Computed properties of CsCdIrCl6 (P312)

CsCdIrCl6 was built from RbMgIrCl6 (P312) by replacing Rb by Cs, then replacing Mg by Cd.

VASP relaxed the cell in PBEsol, with PBE PAW potentials (Cl, Cd, Cs_sv, Ir), a 500 eV cutoff, Gaussian smearing of 0.02 eV. That geometry also served for the hybrid HSE06 (VASP). A copy was also relaxed with the machine-learned potential SevenNet-l3i5+D3(BJ).

Computing times, on virtual CPUs of a shared Intel Xeon server
Method | k-points | One run
PBEsol (VASP) | 5×5×4 | 1.7 min on 1 CPU
r2SCAN (VASP) | 5×5×4 | 3.4 min on 2 CPUs
HLE17 (VASP) | 5×5×4 | 9.4 min on 1 CPU
HSE06 (VASP) | 3×3×2 | 5.4 min on 8 CPUs
HSEsol (VASP) | 3×3×2 | 1.9 min on 16 CPUs
HSE06+BSE (VASP) | 5×5×3 | 18 min on 16 CPUs
SevenNet-l3i5+D3(BJ) | n/a | under 1 s on 1 CPU
One run is the wall time to compute the 9-atom cell from scratch, at fixed geometry with those k-points, plus any analysis of its bands, orbitals and charges, which differs between methods. Semilocal runs correct the energies, forces and stresses of HSE06 (VASP) and HSEsol (VASP) for a coarse k-mesh, and a single run's time leaves them out. The time of a method with +BSE in its name includes its semilocal bands and screening, but not the run whose gap it borrows.

Spin-orbit coupling is left out of the properties listed below, though the crystal holds Ir. The HSE06 k-mesh is coarse, which can put its gap about 0.1 eV off.

The crystal is trigonal (P312). Its primitive cell in extended XYZ format, in Å:
9
Lattice="6.522 0 0 -3.261 5.6482 0 0 0 7.6096" pbc="T T T"
Cd 0 3.765 3.805
Cl 2.371 0.196 5.153
Cl 5.167 1.955 5.153
Cl 2.245 3.497 5.153
Cl 4.277 3.497 2.457
Cl 4.151 0.196 2.457
Cl 1.355 1.955 2.457
Cs 0 0 0
Ir 3.261 1.883 3.805

Cs has 6 Cl at 3.42 Å; Cd has 6 Cl at 2.63 Å; Ir has 6 Cl at 2.34 Å.

At 0 K, PBEsol finds no imaginary vibration at the zone centre, though SevenNet-l3i5+D3(BJ) finds almost no stiffness against one strain.

Property | Method and value
Band gap (eV) | PBEsol gives 2.23, HSE06 gives 3.92
Formation energy (eV/atom) | PBEsol gives −1.101, SevenNet-l3i5+D3(BJ) gives −1.122
Volume per atom (Å³) | PBEsol gives 31.15, SevenNet-l3i5+D3(BJ) gives 30.74
Mean static permittivity | PBEsol gives 5.8
Bulk modulus (GPa) | PBEsol gives 18
Long-wavelength refractive index | PBEsol gives 1.78

In PBEsol the gap is nearly direct; the valence edge is mainly Ir d and Cl p; the conduction edge is mainly Ir d and Cl p. Excitons were added by the Bethe-Salpeter equation (HSE06+BSE, in VASP), on r2SCAN bands moved rigidly to the gap of HSE06. In tests, such excitons' binding energies lay 10 to 90% above those of published calculations. The ions are held still. In a polar crystal their screening weakens the real binding, at times severalfold if it is well under 1 eV. In HSE06+BSE, the lowest direct exciton's binding energy is 2.82 eV. The binding energy counts from the smallest direct gap, and that exciton is dark or weak.